Relaxed structures: IrNiGe2

Biaxial strain was applied to IrNiGe2 in the (001) plane. Positive strain is tensile. Indices refer to the conventional cell of the ordered crystal (Pmn21). The atoms and the rest of the lattice relaxed, so that the only stress is the imposed one.

IrNiGe2 (Pmn21), -0.5% biaxial strain in the (001) plane, relaxed in PBE (VASP):
{"group": "Pmn2_1", "cell": {"a": 3.611, "b": 5.362, "c": 6.182}, "sites": [["Ge", "2a", 0, 0.4489, 0.0884], ["Ge", "2a", 0, 0.9379, 0.4148], ["Ir", "2a", 0, 0.7542, 0.7983], ["Ni", "2a", 0, 0.2512, 0.6985]]}

IrNiGe2 (Pmn21), +0.5% biaxial strain in the (001) plane, relaxed in PBE (VASP):
{"group": "Pmn2_1", "cell": {"a": 3.647, "b": 5.416, "c": 6.111}, "sites": [["Ge", "2a", 0, 0.447, 0.0901], ["Ge", "2a", 0, 0.9384, 0.4125], ["Ir", "2a", 0, 0.7545, 0.7998], ["Ni", "2a", 0, 0.2517, 0.6975]]}

IrNiGe2 (Pmn21), +1% biaxial strain in the (001) plane, other dimensions held, relaxed in PBE (VASP):
{"group": "Pmn2_1", "cell": {"a": 3.665, "b": 5.443, "c": 6.146}, "sites": [["Ge", "2a", 0, 0.4483, 0.0902], ["Ge", "2a", 0, 0.9403, 0.4129], ["Ir", "2a", 0, 0.7534, 0.7985], ["Ni", "2a", 0, 0.2507, 0.6984]]}
